Computed properties of Sr2NbZrO6 (I4/m)

This crystal was derived from Sr2HfTiO6 (I4/m; itself made from SrTiO3 by substitution) by replacing Ti by Zr, then replacing Hf by Nb.

How was it computed?
VASP relaxed the cell in PBEsol, with PBE PAW potentials (O, Sr_sv, Zr_sv, Nb_sv), a 520 eV cutoff, Gaussian smearing of 0.1 eV. A copy was also relaxed with the machine-learned potential MACE-MPA-0.

Computing times, on virtual CPUs of a shared server
Method | k-points | One run
PBEsol (VASP) | 8×8×8 | 3.3 min on 2 CPUs
MACE-MPA-0 | n/a | under 1 s on 1 CPU
One run is the wall time to compute the 10-atom cell from scratch, at fixed geometry with those k-points, plus any analysis of its bands, orbitals and charges, which differs between methods.

The density of states is a broadened average over interpolated bands, and can be 20% or more from the value at the Fermi level itself.

Where are the atoms?
The crystal is tetragonal (I4/m). Its primitive cell in fractional coordinates:
a, b, c = 5.753, 5.753, 5.753 Å; α, β, γ = 120.62°, 120.62°, 88.92°
O 0.8023 0.2925 0.0948
O 0.2925 0.1977 0.4902
O 0.7075 0.8023 0.5098
O 0.1977 0.7075 0.9052
O 0.7544 0.7544 0
O 0.2456 0.2456 0
Zr 0.5 0.5 0
Sr 0.75 0.25 0.5
Sr 0.25 0.75 0.5
Nb 0 0 0

What is known of its stability?
At 0 K, MACE-MPA-0 finds it unstable, with imaginary vibration at the zone centre (down to 73i cm⁻¹).

What does the calculation predict?
Property | Method and value
Formation energy (eV/atom) | PBEsol gives −3.168, MACE-MPA-0 gives −3.137
Volume per atom (Å³) | PBEsol gives 13.33, MACE-MPA-0 gives 13.96
Density of states at E_F (states/eV per atom) | PBEsol gives 0.23

It has no band gap in PBEsol, and the states at the Fermi level are mainly Nb d and Zr d.